Relaxed structures: BaSr2O

One point defect at a time was put into BaSr2O: Sr vacancy; O interstitial. The perfect cell has 32 atoms. Its lattice was held, and the atoms relaxed.

BaSr2O (Fd-3m), relaxed in r2SCAN:
{"group": "Fd-3m", "origin": 2, "cell": {"a": 11.138}, "sites": [["Ba", "8a", 0.125, 0.125, 0.125], ["O", "8b", 0.125, 0.125, 0.625], ["Sr", "16d", 0, 0, 0.5]]}

BaSr2O (Fd-3m), relaxed in PBEsol:
{"group": "Fd-3m", "origin": 2, "cell": {"a": 10.964}, "sites": [["Ba", "8a", 0.125, 0.125, 0.125], ["O", "8b", 0.125, 0.125, 0.625], ["Sr", "16d", 0, 0, 0.5]]}

BaSr2O (Fd-3m), relaxed in r2SCAN+rVV10:
{"group": "Fd-3m", "origin": 2, "cell": {"a": 11.09}, "sites": [["Ba", "8a", 0.125, 0.125, 0.125], ["O", "8b", 0.125, 0.125, 0.625], ["Sr", "16d", 0, 0, 0.5]]}

A neutral Sr vacancy in BaSr2O (Fd-3m), 32-atom cell, relaxed in r2SCAN:
{"group": "R-3m", "cell": {"a": 15.752, "c": 19.292}, "sites": [["Ba", "6c", 0, 0, 0.1539], ["Ba", "18h", 0.012, 0.506, 0.1264], ["O", "6c", 0, 0, 0.2792], ["O", "18h", 0.0018, 0.5009, 0.3751], ["Sr", "9d", 0, 0.5, 0.5], ["Sr", "18f", 0, 0.2519, 0], ["Sr", "18h", 0.0831, 0.1663, 0.6724]]}

A neutral Sr vacancy in BaSr2O (Fd-3m), 32-atom cell, relaxed in PBEsol:
{"group": "R-3m", "cell": {"a": 15.505, "c": 18.99}, "sites": [["Ba", "6c", 0, 0, 0.1546], ["Ba", "18h", 0.0082, 0.5041, 0.1254], ["O", "6c", 0, 0, 0.2804], ["O", "18h", 0.0028, 0.5014, 0.3744], ["Sr", "9d", 0, 0.5, 0.5], ["Sr", "18f", 0, 0.253, 0], ["Sr", "18h", 0.0829, 0.1658, 0.6693]]}

A neutral Sr vacancy in BaSr2O (Fd-3m), 32-atom cell, relaxed in r2SCAN+rVV10:
{"group": "R-3m", "cell": {"a": 15.683, "c": 19.208}, "sites": [["Ba", "6c", 0, 0, 0.1534], ["Ba", "18h", 0.0111, 0.5056, 0.1263], ["O", "6c", 0, 0, 0.2792], ["O", "18h", 0.0022, 0.5011, 0.3749], ["Sr", "9d", 0, 0.5, 0.5], ["Sr", "18f", 0, 0.2519, 0], ["Sr", "18h", 0.083, 0.1659, 0.6715]]}

A neutral O interstitial in BaSr2O (Fd-3m), 32-atom cell, spin-polarized, relaxed in r2SCAN:
33
Lattice="0 -11.1382 0 -11.1382 0 0 0 0 -11.1382" pbc="T T T"
Ba -5.61 -11.073 -11.111
Ba -11.073 -5.61 -11.111
O -5.523 -5.523 -10.975
Sr -9.781 -9.781 -9.795
Sr -6.969 -6.969 -9.797
Sr -1.404 -1.404 -9.806
Sr -4.168 -4.168 -9.579
O -8.38 -8.38 -8.431
Ba -2.758 -8.337 -8.373
Ba -8.337 -2.758 -8.373
O -2.718 -2.718 -8.269
Sr -6.958 -9.688 -6.985
Sr -9.688 -6.958 -6.985
Sr -1.296 -4.174 -6.974
Sr -4.174 -1.296 -6.974
Ba -0.017 -0.017 -5.746
O -5.6 -11.083 -5.563
O -11.083 -5.6 -5.563
Ba -5.486 -5.486 -5.174
Sr -1.334 -7.044 -4.235
Sr -7.044 -1.334 -4.235
Sr -4.218 -9.739 -4.138
Sr -9.739 -4.218 -4.138
O -4.801 -4.801 -2.941
Ba -8.485 -8.485 -2.844
O -2.83 -8.282 -2.823
O -8.282 -2.83 -2.823
Ba -3.082 -3.082 -2.721
Sr -4.195 -6.738 -1.493
Sr -6.738 -4.195 -1.493
Sr -1.464 -9.71 -1.396
Sr -9.71 -1.464 -1.396
O -0.021 -0.021 -0.111

A neutral O interstitial in BaSr2O (Fd-3m), 32-atom cell, spin-polarized, relaxed in PBEsol (doubtful):
33
Lattice="0 -10.964 0 -10.964 0 0 0 0 -10.964" pbc="T T T"
Ba -5.519 -10.916 -10.934
Ba -10.916 -5.519 -10.934
O -5.457 -5.457 -10.845
Sr -6.878 -6.878 -9.669
Sr -9.625 -9.625 -9.607
Sr -1.38 -1.38 -9.633
Sr -4.122 -4.122 -9.459
O -8.237 -8.237 -8.261
Ba -2.708 -8.229 -8.224
Ba -8.229 -2.708 -8.224
O -2.705 -2.705 -8.181
Sr -6.846 -9.571 -6.883
Sr -9.571 -6.846 -6.883
Sr -1.304 -4.091 -6.863
Sr -4.091 -1.304 -6.863
Ba -10.961 -10.961 -5.545
O -5.494 -10.934 -5.49
O -10.934 -5.494 -5.49
Ba -5.405 -5.405 -5.14
Sr -1.306 -6.934 -4.161
Sr -6.934 -1.306 -4.161
Sr -4.148 -9.594 -4.07
Sr -9.594 -4.148 -4.07
O -4.711 -4.711 -2.95
Ba -8.314 -8.314 -2.759
O -2.768 -8.171 -2.763
O -8.171 -2.768 -2.763
Ba -3.006 -3.006 -2.735
Sr -4.121 -6.636 -1.492
Sr -6.636 -4.121 -1.492
Sr -1.406 -9.555 -1.372
Sr -9.555 -1.406 -1.372
O -0.019 -0.019 -0.071

A neutral O interstitial in BaSr2O (Fd-3m), 32-atom cell, spin-polarized, relaxed in r2SCAN+rVV10:
33
Lattice="0 -11.0895 0 -11.0895 0 0 0 0 -11.0895" pbc="T T T"
Ba -5.587 -11.023 -11.063
Ba -11.023 -5.587 -11.063
O -5.495 -5.495 -10.92
Sr -9.742 -9.742 -9.755
Sr -6.939 -6.939 -9.755
Sr -1.398 -1.398 -9.765
Sr -4.147 -4.147 -9.528
O -8.347 -8.347 -8.401
Ba -2.75 -8.297 -8.337
Ba -8.297 -2.75 -8.337
O -2.7 -2.7 -8.227
Sr -6.931 -9.647 -6.957
Sr -9.647 -6.931 -6.957
Sr -1.286 -4.154 -6.94
Sr -4.154 -1.286 -6.94
Ba -0.02 -0.02 -5.726
O -5.579 -11.033 -5.538
O -11.033 -5.579 -5.538
Ba -5.466 -5.466 -5.156
Sr -1.334 -7.013 -4.219
Sr -7.013 -1.334 -4.219
Sr -4.206 -9.694 -4.115
Sr -9.694 -4.206 -4.115
O -4.775 -4.775 -2.928
Ba -8.449 -8.449 -2.837
O -2.822 -8.243 -2.807
O -8.243 -2.822 -2.807
Ba -3.059 -3.059 -2.712
Sr -4.173 -6.705 -1.481
Sr -6.705 -4.173 -1.481
Sr -1.462 -9.67 -1.393
Sr -9.67 -1.462 -1.393
O -0.023 -0.023 -0.117
